Relaxed structures: SiC

Biaxial strain was applied to SiC in the (0001) plane. Positive strain is tensile. The atoms and the rest of the lattice relaxed, so that the only stress is the imposed one.

SiC (P63mc), +4.5% biaxial strain in the (0001) plane, relaxed in PBE (VASP):
{"group": "P6_3mc", "cell": {"a": 3.233, "c": 10.052}, "sites": [["C", "2a", 0, 0, 0.4996], ["C", "2b", "1/3", "2/3", 0.2487], ["Si", "2a", 0, 0, 0.189], ["Si", "2b", "1/3", "2/3", 0.4388]]}

SiC (P63mc), +4.5% biaxial strain in the (0001) plane, other dimensions held, relaxed in PBE (VASP):
{"group": "P6_3mc", "cell": {"a": 3.233, "c": 10.129}, "sites": [["C", "2a", 0, 0, 0.4998], ["C", "2b", "1/3", "2/3", 0.2489], ["Si", "2a", 0, 0, 0.1887], ["Si", "2b", "1/3", "2/3", 0.4386]]}
